CsRbLi2Hg2Se4 (Cmm2)

CsRbLi2Hg2Se4 was built from CsLiHgTe2 (Cmme) by replacing 50% of the Cs by Rb in an ordered pattern, then replacing Te by Se.

Method
We optimised the atoms and lattice with plane-wave r2SCAN in our DFT code, keeping the symmetry. We then ran G0W0@PBEsol (VASP) on the result. For comparison we relaxed it with PBEsol (our DFT code).

Computing times, on virtual CPUs of a shared AMD EPYC server
Method | k-points | One run
r2SCAN (our DFT code) | 5×5×4 | 1.7 min on 1 CPU
PBEsol (our DFT code) | 5×5×4 | 57 s on 1 CPU
r2SCAN+D3(BJ)-ATM (our DFT code) | 5×5×4 | 78 s on 1 CPU
RS-DDH (VASP) | 3×3×2 | not given
HSE06 (VASP) | 3×3×3 | not given
G0W0@PBEsol (VASP) | 3×3×2 | not given
evGW0@PBEsol (VASP) | 2×2×2 | not given
One run is the wall time to compute the 10-atom cell from scratch, at fixed geometry with those k-points, plus any analysis of its bands, orbitals and charges, which differs between methods. One run of RS-DDH (VASP) leaves out the run for its permittivity. Semilocal runs correct the energies, forces and stresses of HSE06 (VASP) for a coarse k-mesh, and a single run's time leaves them out.

The G0W0@PBEsol gap is rough, as its basis and k-mesh aren't fully converged. Spin-orbit coupling is left out of the properties listed below, though the crystal holds Hg.

Structure
The crystal is orthorhombic (Cmm2). Its primitive cell in POSCAR format:
CsRbLi2Hg2Se4
1.0
3.1679 -7.3882 0
3.1679 7.3882 0
0 0 6.3987
Li Se Rb Cs Hg
2 4 1 1 2
Direct
0.75 0.75 0.9997
0.25 0.25 0.9997
0.3897 0.6103 0.7863
0.6104 0.3896 0.2152
0.1103 0.8897 0.7863
0.8896 0.1104 0.2152
0.25 0.75 0.2671
0.75 0.25 0.7317
0.4994 0.5006 0.4995
0.0006 0.9994 0.4995

Stability
At 0 K, r2SCAN finds no imaginary vibration at the zone centre, though PBEsol in the program VASP finds a vibration that is very soft or unstable.

Properties
Property | r2SCAN | G0W0@PBEsol | PBEsol
Band gap (eV) | 2.32 | 3.17 | 1.86
Formation energy (eV/atom) | −1.033 | n/a | −0.871
Volume per atom (Å³) | 29.95 | n/a | 28.59
Mean static permittivity | 9.5 | n/a | 10.9
Bulk modulus (GPa) | n/a | n/a | 19

In r2SCAN the gap is indirect; the valence edge is mainly Se p. The self-consistent evGW0@PBEsol in the program VASP gives a band gap of 3.41 eV.